Crystal record: GaAlB2As4 (Pmm2)

This crystal was derived from GaAlB2N4 (Pmm2; itself made from BN by substitution) by replacing N by As.

rVV10: plane-wave DFT (our DFT code), gave the structure
HSE06@PBE: hybrid DFT (GPAW), at the rVV10 geometry
r2SCAN: meta-GGA DFT (VASP), at the rVV10 geometry

Computing times, on virtual CPUs of a shared Intel Xeon (Granite Rapids) server
Method | k-points | One run
rVV10 (our DFT code) | 8×3×4 | 61 s on 1 CPU
r2SCAN (VASP) | 8×3×4 | not given
HSE06@PBE (GPAW) | 4×2×3 | not given
One run is the wall time to compute the 8-atom cell from scratch, at fixed geometry with those k-points, plus any analysis of its bands, orbitals and charges, which differs between methods.

A machine-learned potential finds that this structure, once disturbed, distorts and gains at least 305 meV per atom. The geometry comes from the rVV10 functional, which tends to make lattice constants too large, by up to about 3%.

Orthorhombic, Pmm2 (No. 25), with a = 3.691 Å, b = 7.457 Å, c = 6.634 Å
B 1d (1/2, 1/2, 0.168), 1c (1/2, 0, 0.496)
As 1c (1/2, 0, 0.202), 1b (0, 1/2, 0.304), 1a (0, 0, 0.635), 1d (1/2, 1/2, 0.871)
Al 1a (0, 0, 0.995)
Ga 1b (0, 1/2, 0.661)

At 0 K, rVV10 finds it unstable, with imaginary vibration at the zone centre (down to 157i cm⁻¹). In rVV10 it is unstable against its elements.

Band gap (eV): rVV10 gives 0.70, HSE06@PBE gives 1.45, r2SCAN gives 1.13
Formation energy (eV/atom): rVV10 gives 0.374
Volume per atom (Å³): rVV10 gives 22.82
Harmonic-mean electron mass (m_e): rVV10 gives 0.152
Highest TO phonon at Γ (cm⁻¹): rVV10 gives 754

In rVV10 the gap is indirect; the valence edge is mainly As p; the conduction edge is mainly B s and As s. Local-orbital LDA in the program CP2K disagrees on the harmonic-mean electron mass, giving 0.303 m_e.